Relaxed structures: In2B2Sb3As

In In2B2Sb3As, a fraction x of the In atoms was replaced by Al. Every composition used one cell of 16 atoms with 4 of these sites, and the atoms and the lattice relaxed.

In2B2Sb3As (Cm), relaxed in r2SCAN+rVV10 (VASP):
{"group": "Cm", "cell": {"a": 6.953, "b": 4.018, "c": 13.905, "beta": 90.06}, "sites": [["As", "2a", 0.333, 0, 0.3359], ["B", "2a", 0.3334, 0, 0.4865], ["B", "2a", 0.3336, 0, 0.0038], ["In", "2a", 0.1661, 0.5, 0.7379], ["In", "2a", 0.1663, 0.5, 0.2559], ["Sb", "2a", 0.1671, 0.5, 0.5374], ["Sb", "2a", 0.1674, 0.5, 0.0534], ["Sb", "2a", 0.3331, 0, 0.8392]]}

In2B2Sb3As (Cm), relaxed in rev-vdW-DF2 (VASP):
{"group": "Cm", "cell": {"a": 6.951, "b": 4.028, "c": 14.079, "beta": 90.09}, "sites": [["As", "2a", 0.3328, 0, 0.3368], ["B", "2a", 0.3324, 0, 0.0045], ["B", "2a", 0.3335, 0, 0.4863], ["In", "2a", 0.1665, 0.5, 0.2553], ["In", "2a", 0.1675, 0.5, 0.7362], ["Sb", "2a", 0.1665, 0.5, 0.0536], ["Sb", "2a", 0.1675, 0.5, 0.536], ["Sb", "2a", 0.3333, 0, 0.8413]]}

AlIn3B4Sb6As2 (Cm), relaxed in rev-vdW-DF2 (VASP):
{"group": "Cm", "cell": {"a": 28.524, "b": 4.009, "c": 6.964, "beta": 104.12}, "sites": [["Al", "2a", 0.3717, 0.5, 0.2054], ["As", "2a", 0.1685, 0.5, 0.3327], ["As", "2a", 0.1694, 0, 0.8378], ["B", "2a", 0.0005, 0, 0.6648], ["B", "2a", 0.2445, 0.5, 0.4091], ["B", "2a", 0.2456, 0, 0.9135], ["B", "2a", 0.4997, 0, 0.1678], ["In", "2a", 0.1272, 0.5, 0.9593], ["In", "2a", 0.1282, 0, 0.4629], ["In", "2a", 0.3687, 0, 0.7054], ["Sb", "2a", 0.0247, 0.5, 0.8577], ["Sb", "2a", 0.0257, 0, 0.3584], ["Sb", "2a", 0.2686, 0, 0.6013], ["Sb", "2a", 0.2731, 0.5, 0.1062], ["Sb", "2a", 0.4161, 0, 0.0941], ["Sb", "2a", 0.4175, 0.5, 0.5735]]}

AlInB2Sb3As (Cm), relaxed in rev-vdW-DF2 (VASP):
{"group": "Cm", "cell": {"a": 28.253, "b": 3.967, "c": 6.902, "beta": 104.14}, "sites": [["Al", "2a", 0.1311, 0, 0.4647], ["Al", "2a", 0.3705, 0.5, 0.2023], ["As", "2a", 0.1648, 0.5, 0.3416], ["As", "2a", 0.1671, 0, 0.8218], ["B", "2a", 0.0016, 0, 0.664], ["B", "2a", 0.0022, 0.5, 0.1727], ["B", "2a", 0.2423, 0.5, 0.409], ["B", "2a", 0.2441, 0, 0.9096], ["In", "2a", 0.1266, 0.5, 0.9593], ["In", "2a", 0.3692, 0, 0.7085], ["Sb", "2a", 0.0247, 0.5, 0.8581], ["Sb", "2a", 0.0307, 0, 0.3639], ["Sb", "2a", 0.2681, 0, 0.6004], ["Sb", "2a", 0.2711, 0.5, 0.1042], ["Sb", "2a", 0.4177, 0, 0.0994], ["Sb", "2a", 0.4181, 0.5, 0.5705]]}

Al3InB4Sb6As2 (Cm), relaxed in rev-vdW-DF2 (VASP):
{"group": "Cm", "cell": {"a": 27.896, "b": 3.959, "c": 6.857, "beta": 104.22}, "sites": [["Al", "2a", 0.1307, 0.5, 0.2978], ["Al", "2a", 0.3705, 0, 0.0385], ["Al", "2a", 0.3721, 0.5, 0.5368], ["As", "2a", 0.1659, 0, 0.4868], ["As", "2a", 0.1675, 0.5, 0.0138], ["B", "2a", 0.0007, 0, 0.332], ["B", "2a", 0.2444, 0, 0.5754], ["B", "2a", 0.2452, 0.5, 0.0803], ["B", "2a", 0.4994, 0, 0.8353], ["In", "2a", 0.1271, 0, 0.7935], ["Sb", "2a", 0.024, 0, 0.6912], ["Sb", "2a", 0.0289, 0.5, 0.1957], ["Sb", "2a", 0.2715, 0, 0.9377], ["Sb", "2a", 0.2728, 0.5, 0.4395], ["Sb", "2a", 0.4142, 0, 0.7502], ["Sb", "2a", 0.4152, 0.5, 0.2456]]}

Al2B2Sb3As (Cm), relaxed in r2SCAN+rVV10 (VASP):
{"group": "Cm", "cell": {"a": 6.765, "b": 3.909, "c": 13.311, "beta": 90.02}, "sites": [["Al", "2a", 0.3334, 0, 0.2573], ["Al", "2a", 0.3335, 0, 0.7403], ["As", "2a", 0.1669, 0.5, 0.673], ["B", "2a", 0.1666, 0.5, 0.9965], ["B", "2a", 0.1667, 0.5, 0.5141], ["Sb", "2a", 0.1667, 0.5, 0.1691], ["Sb", "2a", 0.3331, 0, 0.942], ["Sb", "2a", 0.3332, 0, 0.4576]]}

Al2B2Sb3As (Cm), relaxed in rev-vdW-DF2 (VASP):
{"group": "Cm", "cell": {"a": 6.797, "b": 3.922, "c": 13.389, "beta": 90.01}, "sites": [["Al", "2a", 0.1659, 0.5, 0.742], ["Al", "2a", 0.1666, 0.5, 0.2595], ["As", "2a", 0.3333, 0, 0.3275], ["B", "2a", 0.3333, 0, 0.4861], ["B", "2a", 0.3338, 0, 0.0036], ["Sb", "2a", 0.1667, 0.5, 0.5418], ["Sb", "2a", 0.1671, 0.5, 0.0579], ["Sb", "2a", 0.3333, 0, 0.8315]]}
